PbNi3Ti4O12 (Im-3)

The starting structure is that of PbCu3Sn4O12 (Im-3), with Cu replaced by Ni, and Sn replaced by Ti.

Method
VASP relaxed the atoms and the lattice in PBE+U, with PBE PAW potentials (O, Ti_pv, Ni_pv, Pb_d), a 520 eV cutoff, Gaussian smearing of 0.05 eV, U = 6.2 eV on Ni d and 4×4×4 k-points along the computed cell's own vectors. r2SCAN was run once at that geometry, with no U, from the same starting spins. The spins are collinear and spin–orbit coupling is left out, so no moment has an orbital part. An atom's moment is the part within a sphere round it, so the atoms' moments needn't add up to the cell's. In a test, such moments on V to Ni lay typically 0.2 to 0.4 μB from measured ordered moments. In a test, a search of spin orders like the one below ended with antiparallel spins for three in four known antiferromagnets, and with parallel ones for seven in eight ferromagnets.

Computing times, on virtual CPUs of a shared Intel Xeon server
Method | k-points | Work | Runs | Total CPU time
PBE+U (VASP) | 4×4×4 | 1 cell of 20 atoms, relaxed | 3 | 42 min
r2SCAN (VASP) | 4×4×4 | 1 cell of 20 atoms, fixed geometry | 1 | 32 min
A total includes any relaxation, mostly from another method's geometry, and further runs for band edges, spin states, other properties or references, whose cells and meshes can differ.

The PBE+U formation energy is against the pure elements, each relaxed by the same method but with no U on Ni. It includes the fitted corrections of Wang et al. (2021) that the Materials Project uses: −0.687 eV for each O and −2.541 eV for each Ni. In a test on known compounds, such values lay typically 0.05 eV per atom from measured enthalpies, and over 0.18 in one case of ten. It doesn't show whether the crystal is stable against other compounds.

Results
Net spin moment of the 20-atom cell: PBE+U gives 6.00 μB, r2SCAN gives 6.00 μB
Formation energy: PBE+U gives −2.553 eV/atom
Volume: PBE+U gives 10.70 Å³ per atom

In PBE+U the state given has parallel spins, and a gap at the computed k-points. Its spins started with sizes of 0.6 μB on Ti and 3 μB on Ni. The crystal was first relaxed from a start with parallel spins, and one other pattern of signs was then tried at that geometry. The first state is the one given. The other had antiparallel spins that don't cancel, with a net moment of 2.00 μB for this cell, and lay within 1 meV per atom of Ni of it, above or below. So small a difference leaves the true order open. The relaxation kept the symmetry of the atoms and their starting spins. Any distortions of under 0.02 Å were then averaged out.

Structure
The crystal is cubic (Im-3). Its 20-atom cell in extended XYZ format, in Å:
20
Lattice="-3.7683 3.7683 3.7683 3.7683 -3.7683 3.7683 3.7683 3.7683 -3.7683" pbc="T T T"
O 1.414 5.231 0
O 1.414 2.305 0
O 0 1.414 5.231
O 3.768 2.354 1.463
O 5.231 0 1.414
O 3.768 2.354 -1.463
O 2.354 1.463 3.768
O 2.305 0 1.414
O 1.463 3.768 2.354
O 2.354 -1.463 3.768
O 0 1.414 2.305
O -1.463 3.768 2.354
Ti 1.884 1.884 1.884
Ti -1.884 1.884 1.884
Ti 1.884 1.884 -1.884
Ti 1.884 -1.884 1.884
Ni 3.768 0 0
Ni 0 0 3.768
Ni 0 3.768 0
Pb 0 0 0

Spin moments in μB, in the same order of atoms:
PBE+U: 0.03 0.03 0.03 0.03 0.03 0.03 0.03 0.03 0.03 0.03 0.03 0.03 0.03 0.03 0.03 0.03 1.78 1.78 1.78 0.00
r2SCAN: 0.06 0.06 0.06 0.06 0.06 0.06 0.06 0.06 0.06 0.06 0.06 0.06 0.03 0.03 0.03 0.03 1.66 1.66 1.66 0.01